Computed properties of C2MgN2Se2 (P21/c)

C2MgN2Se2 was derived from C2HgN2Se2 (P21/c) by replacing Hg by Mg.

Method
Structure relaxed by r2SCAN+D3(BJ) in our DFT code. Also run on that structure: the hybrid HSE06+D3(BJ) (our DFT code). Relaxed separately: rVV10 (our DFT code).

Computing times, on virtual CPUs of a shared AMD EPYC server
Method | k-points | One run
r2SCAN+D3(BJ) (our DFT code) | 5×8×3 | 83 s on 1 CPU
r2SCAN+D3(BJ) (VASP) | 5×8×3 | not given
rVV10 (our DFT code) | 5×8×3 | 70 s on 1 CPU
r2SCAN+D3(BJ)-ATM (our DFT code) | 5×8×3 | 50 s on 2 CPUs
HSE06+D3(BJ) (our DFT code) | 5×8×3 | 59 s on 6 CPUs
One run is the wall time to compute the 14-atom cell from scratch, at fixed geometry with those k-points, plus any analysis of its bands, orbitals and charges, which differs between methods.

The cell's proportions changed by 23% as it relaxed. A machine-learned potential finds that this structure, once disturbed, distorts and gains at least 61 meV per atom. The formation energy's elemental references include diamond-cubic C.

Properties
Property | r2SCAN+D3(BJ) | HSE06+D3(BJ) | rVV10
Band gap (eV) | 3.34 | 3.97 | 2.78
Formation energy (eV/atom) | −0.119 | n/a | −0.103
Volume per atom (Å³) | 19.33 | n/a | 19.71
Harmonic-mean electron mass (m_e) | 1.251 | 1.180 | 1.226
Harmonic-mean hole mass (m_e) | 1.37 | 1.26 | n/a

In r2SCAN+D3(BJ) the gap is indirect; the valence edge is mainly Se p; the conduction edge is mainly C p and N p.

Stability
At 0 K, rVV10 finds it unstable against strain.

Structure
Monoclinic, P21/c (No. 14), with a = 5.491 Å, b = 3.882 Å, c = 12.699 Å, β = 91.4°
C 4e (0.497, 0.251, 0.3922)
N 4e (0.315, 0.861, 0.0800)
Se 4e (0.199, 0.112, 0.3499)
Mg 2a (0, 0, 0)